Relaxed structures: ZnCN2

In ZnCN2, every Zn atom was replaced by Ca or Co. Each began in the structure of ZnCN2, and the atoms and the lattice relaxed within its symmetry.

ZnCN2 (P63/mmc), relaxed in PBEsol (VASP):
{"group": "P6_3/mmc", "cell": {"a": 3.225, "c": 9.346}, "sites": [["C", "2c", "1/3", "2/3", 0.25], ["N", "4f", "1/3", "2/3", 0.118], ["Zn", "2a", 0, 0, 0]]}

CaCN2 (P63/mmc), relaxed in PBEsol (VASP):
{"group": "P6_3/mmc", "cell": {"a": 3.663, "c": 9.859}, "sites": [["C", "2c", "1/3", "2/3", 0.25], ["Ca", "2a", 0, 0, 0], ["N", "4f", "1/3", "2/3", 0.1247]]}
